Monoclinic ZrVS4 from first principles

ZrVS4 was modelled from HfTiS4 (Pc; itself made from HfO2 by substitution) by replacing Ti by V, then replacing Hf by Zr.

How was it computed?
PBEsol: plane-wave DFT (VASP), gave the structure
mBJ: DFT with a model potential (VASP), at the PBEsol geometry
MACE-MPA-0: machine-learned potential, relaxed for itself

Computing times, on virtual CPUs of a shared server
Method | k-points | One run
PBEsol (VASP) | 5×5×5 | 3.5 min on 4 CPUs
mBJ (VASP) | 5×5×5 | 21 min on 8 CPUs
HSE06 (VASP) | 3×3×3 | 30 min on 16 CPUs
MACE-MPA-0 | n/a | under 1 s on 1 CPU
One run is the wall time to compute the 12-atom cell from scratch, at fixed geometry with those k-points, plus any analysis of its bands, orbitals and charges, which differs between methods.

The formation energy's elemental references include the S8 molecule. The spins were started parallel, and another order may lie lower.

Where are the atoms?
The crystal is monoclinic (Pc). Its primitive cell in POSCAR format:
ZrVS4
1.0
5.8565 0 -0.0849
0 6.1446 0
-0.0852 0 5.8375
S V Zr
8 2 2
Direct
0.0727 0.355 0.3466
0.0727 0.645 0.8466
0.4487 0.012 0.4945
0.4487 0.988 0.9945
0.5824 0.5188 0.0056
0.5824 0.4812 0.5056
0.8994 0.8834 0.3809
0.8994 0.1166 0.8809
0.7183 0.1874 0.2344
0.7183 0.8126 0.7344
0.2785 0.6888 0.264
0.2785 0.3113 0.764

Zr has 7 S at 2.43 to 2.70 Å; V has 7 S at 2.30 to 2.55 Å.

What does the calculation predict?
Property | PBEsol | mBJ | MACE-MPA-0
Band gap (eV) | 0.00 | 0.35 | n/a
Formation energy (eV/atom) | −1.075 | n/a | −0.987
Spin moment per atom (μB) | 0.17 | 0.17 | n/a
Volume per atom (Å³) | 17.50 | n/a | 18.18
Bulk modulus (GPa) | n/a | n/a | 84

It has no band gap in PBEsol.

What is known of its stability?
At 0 K, MACE-MPA-0 finds no imaginary vibration at the zone centre.